Computed properties of Ga3Al3Sb3BiAs2 (Cm)

Ga3Al3Sb3BiAs2 was derived from GaAlSbBi (R3m; itself made from GaSb by substitution) by replacing 66.7% of the Bi by As in an ordered pattern.

PBE: plane-wave DFT (VASP), gave the structure
HSE06: hybrid DFT (VASP), at the PBE geometry
PET-MAD-S 1.6: machine-learned potential, relaxed for itself
r2SCAN+D3(BJ): meta-GGA DFT (VASP), at the PBE geometry

Computing times, on virtual CPUs of a shared server
Method | k-points | One run
PBE (VASP) | 4×4×4 | 6.4 min on 1 CPU
r2SCAN+D3(BJ) (VASP) | 4×4×4 | 4.4 min on 4 CPUs
HSE06 (VASP) | 2×2×2 | 8.1 min on 2 CPUs
PET-MAD-S 1.6 | n/a | under 1 s on 1 CPU
One run is the wall time to compute the 12-atom cell from scratch, at fixed geometry with those k-points, plus any analysis of its bands, orbitals and charges, which differs between methods.

Spin-orbit coupling is left out of the properties listed below, though the crystal holds Bi.

Band gap (eV): PBE gives 0.19, HSE06 gives 0.93, r2SCAN+D3(BJ) gives 0.64
Formation energy (eV/atom): PBE gives −0.195, PET-MAD-S 1.6 gives −0.287
Volume per atom (Å³): PBE gives 28.19, PET-MAD-S 1.6 gives 27.31
Bulk modulus (GPa): PET-MAD-S 1.6 gives 54

The PBE gap is so narrow that the bands may be crossed or inverted.

At 0 K, PET-MAD-S 1.6 finds no imaginary vibration at the zone centre.

The crystal is monoclinic, Cm (No. 8), with a = 7.452 Å, b = 12.911 Å, c = 7.454 Å, β = 109.4°. Its sites are Al 4b (0.181, 0.1802, 0.010), 2a (0.648, 0, 0.008); Ga 4b (0.161, 0.3338, 0.484), 2a (0.168, 0, 0.507); Sb 4b (0.041, 0.1698, 0.626), 2a (0.543, 0, 0.626); As 4b (0.041, 0.3345, 0.125); Bi 2a (0.041, 0, 0.121).